Relaxed structures: BiTaS4

In BiTaS4, every S atom was replaced by O, Se or Te. Each began in the structure of BiTaS4, and the atoms and the lattice relaxed within its symmetry.

BiTaS4 (C2/m), unstable to distortion according to a learned potential, relaxed in rev-vdW-DF2 (VASP) (doubtful: the result may have an error that comes from the set-up or the analysis):
{"group": "C2/m", "cell": {"a": 13.021, "b": 3.652, "c": 6.738, "beta": 119.27}, "sites": [["Bi", "2a", 0, 0, 0], ["S", "4i", 0.1251, 0, 0.7624], ["S", "4i", 0.1301, 0.5, 0.3363], ["Ta", "2d", 0, 0.5, 0.5]]}

BiTaS4 (C2/m), unstable to distortion according to a learned potential, relaxed in LDA (SIESTA) (doubtful: the result may have an error that comes from the set-up or the analysis):
{"group": "C2/m", "cell": {"a": 12.548, "b": 3.598, "c": 6.68, "beta": 120.0}, "sites": [["Bi", "2a", 0, 0, 0], ["S", "4i", 0.1298, 0, 0.7654], ["S", "4i", 0.1366, 0.5, 0.3441], ["Ta", "2d", 0, 0.5, 0.5]]}

BiTaO4 (C2/m), unstable to distortion according to a learned potential, relaxed in r2SCAN+D3(BJ) (VASP) (doubtful: the result may have an error that comes from the set-up or the analysis):
{"group": "C2/m", "cell": {"a": 10.544, "b": 3.245, "c": 6.053, "beta": 124.89}, "sites": [["Bi", "2a", 0, 0, 0], ["O", "4i", 0.11, 0.5, 0.8907], ["O", "4i", 0.1184, 0, 0.4921], ["Ta", "2d", 0, 0.5, 0.5]]}

BiTaO4 (C2/m), unstable to distortion according to a learned potential, relaxed in rev-vdW-DF2 (VASP) (doubtful: the result may have an error that comes from the set-up or the analysis):
{"group": "C2/m", "cell": {"a": 10.643, "b": 3.257, "c": 6.07, "beta": 124.58}, "sites": [["Bi", "2a", 0, 0, 0], ["O", "4i", 0.1106, 0.5, 0.8911], ["O", "4i", 0.1175, 0, 0.4904], ["Ta", "2d", 0, 0.5, 0.5]]}

BiTaTe4 (C2/m), relaxed in rev-vdW-DF2 (VASP) (doubtful: the result may have an error that comes from the set-up or the analysis):
{"group": "C2/m", "cell": {"a": 14.458, "b": 3.956, "c": 7.532, "beta": 118.18}, "sites": [["Bi", "2a", 0, 0, 0], ["Ta", "2d", 0, 0.5, 0.5], ["Te", "4i", 0.1316, 0, 0.7732], ["Te", "4i", 0.1386, 0.5, 0.3382]]}

BiTaTe4 (C2/m), relaxed in LDA (SIESTA) (doubtful: the result may have an error that comes from the set-up or the analysis):
{"group": "C2/m", "cell": {"a": 14.114, "b": 3.901, "c": 7.477, "beta": 118.69}, "sites": [["Bi", "2a", 0, 0, 0], ["Ta", "2d", 0, 0.5, 0.5], ["Te", "4i", 0.1342, 0, 0.7763], ["Te", "4i", 0.141, 0.5, 0.3419]]}

BiTaSe4 (C2/m), held on the lattice of BiTaS4, relaxed in r2SCAN+D3(BJ) (VASP) (doubtful: the result may have an error that comes from the set-up or the analysis):
{"group": "C2/m", "cell": {"a": 13.109, "b": 3.655, "c": 6.712, "beta": 118.96}, "sites": [["Bi", "2a", 0, 0, 0], ["Se", "4i", 0.1352, 0, 0.778], ["Se", "4i", 0.1406, 0.5, 0.3405], ["Ta", "2d", 0, 0.5, 0.5]]}

BiTaSe4 (C2/m), held on the lattice of BiTaS4, relaxed in rev-vdW-DF2 (VASP) (doubtful: the result may have an error that comes from the set-up or the analysis):
{"group": "C2/m", "cell": {"a": 13.022, "b": 3.652, "c": 6.738, "beta": 119.27}, "sites": [["Bi", "2a", 0, 0, 0], ["Se", "4i", 0.1384, 0, 0.7808], ["Se", "4i", 0.1445, 0.5, 0.3454], ["Ta", "2d", 0, 0.5, 0.5]]}
